Relaxed structures: CuGaTe2

The amount of Sn in strained CuGaTe2 was varied, by putting it in place of one Ga atom in cells of 32 and 16 atoms. In each cell the atoms and the lattice normal to the strained plane relaxed.

Sn substituting for Ga in CuGaTe2 (I-42d), under +2% of biaxial strain in the (001) plane, 12.5% Sn, relaxed in PBEsol:
{"group": "I-4", "cell": {"a": 8.632, "c": 23.71}, "sites": [["Cu", "4e", 0, 0, 0.2476], ["Cu", "4f", 0, 0.5, 0.504], ["Cu", "8g", 0.2457, 0.2537, 0.1232], ["Ga", "2a", 0, 0, 0], ["Ga", "2b", 0, 0, 0.5], ["Ga", "2c", 0, 0.5, 0.25], ["Ga", "8g", 0.2446, 0.2532, 0.3768], ["Sn", "2d", 0, 0.5, 0.75], ["Te", "8g", 0.0061, 0.7456, 0.9362], ["Te", "8g", 0.0067, 0.2449, 0.1871], ["Te", "8g", 0.0071, 0.2217, 0.682], ["Te", "8g", 0.0075, 0.7383, 0.4407]]}

Sn substituting for Ga in CuGaTe2 (I-42d), under +2% of biaxial strain in the (001) plane, 25% Sn, relaxed in PBEsol:
16
Lattice="-3.0519 3.0519 -6.0228 -3.0519 3.0519 6.0228 6.1039 6.1039 0" pbc="T T T"
Te 1.409 7.808 -4.639
Te -1.528 4.478 -4.494
Ga -3.052 6.104 -3.006
Sn 3.052 6.104 -2.96
Cu 0 9.156 -2.987
Te -1.453 7.64 -1.503
Te 1.453 10.672 -1.503
Te -1.264 1.675 -1.409
Te 1.264 4.429 -1.409
Ga 3.001 3.021 -0.003
Ga -3.001 3.082 -0.003
Cu -6.061 6.098 0.001
Cu -0.043 6.11 0.001
Te 1.643 7.452 1.383
Te -1.524 4.678 1.528
Cu -3.052 6.104 2.934
